Crystal record: Ti2CoAl3 (Cmmm)

The starting structure is that of TiAl2 (Cmmm), with 1/4 of the Al replaced by Co in one ordered arrangement.

Method
Structure relaxed by PBEsol in the program VASP. Relaxed separately: the machine-learned potential MACE-MPA-0.

Computing times, on virtual CPUs of a shared Intel Xeon server
Method | k-points | One run
PBEsol (VASP) | 10×10×9 | not given
r2SCAN (VASP) | 10×10×9 | not given
MACE-MPA-0 | n/a | under 1 s on 1 CPU
PBEsol+DMFT (w2dynamics) | 10×8×10 | 9.8 min on 8 CPUs
One run is the wall time to compute the 6-atom cell from scratch, at fixed geometry with those k-points, plus any analysis of its bands, orbitals and charges, which differs between methods. DMFT's k-points and times are for primitive cells, which can have fewer atoms, and one run covers its bands and all the iterations of its loop.

The anisotropy is the energy with the spins across an axis, as a mean over such directions, less that with them along it. Here that axis is the orthorhombic axis of 11.61 Å. It is the spin-orbit part alone, with no dipolar or shape energy, for a perfectly ordered crystal at 0 K, from the magnetic force theorem on a finer k-mesh than the one listed (in the first method, 18×18×16). In tests on 17 metals, PBEsol gave the measured sign for 16, but came within a factor of two for only 10. Bulk Ti2CoAl3 was computed with parallel spins. At its relaxed geometry under PBEsol, the lower of two antiparallel starts ends within 15 meV per magnetic atom, so the true order is left open.

Properties
Property | Method and value
Formation energy (eV/atom) | PBEsol gives −0.379, MACE-MPA-0 gives −0.384
Spin moment per atom (μB) | PBEsol gives 0.16
Volume per atom (Å³) | PBEsol gives 14.43, MACE-MPA-0 gives 14.97
Magnetocrystalline anisotropy (positive for an easy axis), in meV/atom | PBEsol gives 0.009

It has no band gap in PBEsol, and the states at the Fermi level are mainly Ti d and Co d. r2SCAN in the program VASP disagrees on the spin moment per atom, giving 0.35 μB. All-electron LDA in the program FLEUR disagrees on the spin moment per atom, giving 0.00 μB. OFR2 in the program VASP has no result, as it failed a test of convergence. Dynamical mean-field theory (PBEsol+DMFT in w2dynamics; U = 7.3 eV and J = 0.88 eV on Co d; U = 3.7 eV and J = 0.57 eV on Ti d) describes the paramagnet at 600 K. Such results depend on U and J. The paramagnet is a Fermi liquid. It has a mass enhancement of 1.5 and no large unscreened d moment.

Stability
At 0 K, MACE-MPA-0 finds no imaginary vibration in a supercell of 48 atoms.

Structure
Orthorhombic, Cmmm (No. 65), with a = 3.788 Å, b = 11.611 Å, c = 3.937 Å
Al 2d (0, 0, 1/2), 4j (0, 0.3378, 1/2)
Ti 4i (0, 0.1578, 0)
Co 2b (0, 1/2, 0)